Relaxed structures: Ga3Nb3N8

In Ga3Nb3N8, a fraction x of the Ga atoms was replaced by Al. Every composition used one cell of 14 atoms with 3 of these sites, and the atoms and the lattice relaxed.

Ga3Nb3N8 (Pm), relaxed in rev-vdW-DF2 (CP2K):
{"group": "Pm", "cell": {"a": 8.011, "b": 3.368, "c": 8.188, "beta": 116.87}, "sites": [["Ga", "1a", 0.1387, 0, 0.7959], ["Ga", "1b", 0.4443, 0.5, 0.1572], ["Ga", "1b", 0.8672, 0.5, 0.2289], ["N", "1a", 0.2852, 0, 0.6545], ["N", "1a", 0.3831, 0, 0.0173], ["N", "1a", 0.6265, 0, 0.6408], ["N", "1a", 0.9994, 0, 0.2622], ["N", "1b", 0.3437, 0.5, 0.339], ["N", "1b", 0.6665, 0.5, 0.9661], ["N", "1b", 0.7066, 0.5, 0.3459], ["N", "1b", 0.9965, 0.5, 0.7462], ["Nb", "1a", 0.2656, 0, 0.4077], ["Nb", "1a", 0.5456, 0, 0.8501], ["Nb", "1b", 0.7312, 0.5, 0.5884]]}

AlGa2Nb3N8 (Pm), relaxed in PBE (VASP):
{"group": "Pm", "cell": {"a": 8.127, "b": 3.326, "c": 8.257, "beta": 117.47}, "sites": [["Al", "1b", 0.2353, 0.5, 0.8445], ["Ga", "1a", 0.7883, 0, 0.1605], ["Ga", "1b", 0.1606, 0.5, 0.4401], ["N", "1a", 0.0179, 0, 0.3902], ["N", "1a", 0.2756, 0, 0.9697], ["N", "1a", 0.6475, 0, 0.3042], ["N", "1a", 0.6641, 0, 0.6617], ["N", "1b", 0.3104, 0.5, 0.3046], ["N", "1b", 0.3506, 0.5, 0.6954], ["N", "1b", 0.7361, 0.5, 0.02], ["N", "1b", 0.9765, 0.5, 0.6677], ["Nb", "1a", 0.3824, 0, 0.2288], ["Nb", "1a", 0.8494, 0, 0.5543], ["Nb", "1b", 0.6052, 0.5, 0.7584]]}

AlGa2Nb3N8 (Pm), relaxed in rev-vdW-DF2 (CP2K):
{"group": "Pm", "cell": {"a": 8.04, "b": 3.345, "c": 8.16, "beta": 117.24}, "sites": [["Al", "1b", 0.8599, 0.5, 0.2293], ["Ga", "1a", 0.1444, 0, 0.7945], ["Ga", "1b", 0.445, 0.5, 0.1584], ["N", "1a", 0.2904, 0, 0.6535], ["N", "1a", 0.3876, 0, 0.0172], ["N", "1a", 0.6323, 0, 0.6431], ["N", "1a", 0.9845, 0, 0.2674], ["N", "1b", 0.0025, 0.5, 0.7464], ["N", "1b", 0.3325, 0.5, 0.3306], ["N", "1b", 0.6729, 0.5, 0.9733], ["N", "1b", 0.7077, 0.5, 0.3455], ["Nb", "1a", 0.2522, 0, 0.3994], ["Nb", "1a", 0.551, 0, 0.8512], ["Nb", "1b", 0.7369, 0.5, 0.59]]}

Al2GaNb3N8 (Pm), relaxed in PBE (VASP):
{"group": "Pm", "cell": {"a": 8.134, "b": 3.311, "c": 8.205, "beta": 117.7}, "sites": [["Al", "1a", 0.7827, 0, 0.1624], ["Al", "1b", 0.2381, 0.5, 0.8438], ["Ga", "1b", 0.156, 0.5, 0.4356], ["N", "1a", 0.0115, 0, 0.3812], ["N", "1a", 0.2773, 0, 0.9691], ["N", "1a", 0.6492, 0, 0.3019], ["N", "1a", 0.6681, 0, 0.6658], ["N", "1b", 0.3108, 0.5, 0.3045], ["N", "1b", 0.3513, 0.5, 0.6926], ["N", "1b", 0.7332, 0.5, 0.0283], ["N", "1b", 0.9795, 0.5, 0.6673], ["Nb", "1a", 0.3843, 0, 0.2298], ["Nb", "1a", 0.8507, 0, 0.5544], ["Nb", "1b", 0.6075, 0.5, 0.7634]]}

Al2GaNb3N8 (Pm), relaxed in rev-vdW-DF2 (CP2K):
{"group": "Pm", "cell": {"a": 8.03, "b": 3.324, "c": 8.171, "beta": 117.58}, "sites": [["Al", "1a", 0.1505, 0, 0.7878], ["Al", "1b", 0.8566, 0.5, 0.2338], ["Ga", "1b", 0.439, 0.5, 0.1547], ["N", "1a", 0.2905, 0, 0.6542], ["N", "1a", 0.3788, 0, 0.011], ["N", "1a", 0.6392, 0, 0.6488], ["N", "1a", 0.9812, 0, 0.2713], ["N", "1b", 0.0157, 0.5, 0.7408], ["N", "1b", 0.3269, 0.5, 0.3269], ["N", "1b", 0.6723, 0.5, 0.9774], ["N", "1b", 0.7023, 0.5, 0.3466], ["Nb", "1a", 0.2496, 0, 0.3989], ["Nb", "1a", 0.5516, 0, 0.8524], ["Nb", "1b", 0.7459, 0.5, 0.5953]]}

Al3Nb3N8 (Pm), relaxed in PBE (VASP):
{"group": "Pm", "cell": {"a": 8.033, "b": 3.304, "c": 8.128, "beta": 117.24}, "sites": [["Al", "1a", 0.7886, 0, 0.1602], ["Al", "1b", 0.1566, 0.5, 0.4404], ["Al", "1b", 0.2371, 0.5, 0.8482], ["N", "1a", 0.0186, 0, 0.382], ["N", "1a", 0.2732, 0, 0.9741], ["N", "1a", 0.6487, 0, 0.2971], ["N", "1a", 0.6629, 0, 0.6579], ["N", "1b", 0.3096, 0.5, 0.3137], ["N", "1b", 0.3462, 0.5, 0.6906], ["N", "1b", 0.7376, 0.5, 0.0247], ["N", "1b", 0.9793, 0.5, 0.6665], ["Nb", "1a", 0.3843, 0, 0.2365], ["Nb", "1a", 0.8527, 0, 0.5496], ["Nb", "1b", 0.6044, 0.5, 0.7584]]}

Al3Nb3N8 (Pm), relaxed in rev-vdW-DF2 (CP2K):
{"group": "Pm", "cell": {"a": 7.977, "b": 3.316, "c": 8.047, "beta": 117.17}, "sites": [["Al", "1a", 0.1498, 0, 0.7941], ["Al", "1b", 0.4443, 0.5, 0.1567], ["Al", "1b", 0.8599, 0.5, 0.2329], ["N", "1a", 0.2862, 0, 0.6529], ["N", "1a", 0.3809, 0, 0.0199], ["N", "1a", 0.6337, 0, 0.6452], ["N", "1a", 0.9848, 0, 0.2671], ["N", "1b", 0.0137, 0.5, 0.7452], ["N", "1b", 0.3325, 0.5, 0.3223], ["N", "1b", 0.6707, 0.5, 0.9768], ["N", "1b", 0.6995, 0.5, 0.3421], ["Nb", "1a", 0.2538, 0, 0.3967], ["Nb", "1a", 0.5468, 0, 0.8539], ["Nb", "1b", 0.7434, 0.5, 0.5942]]}
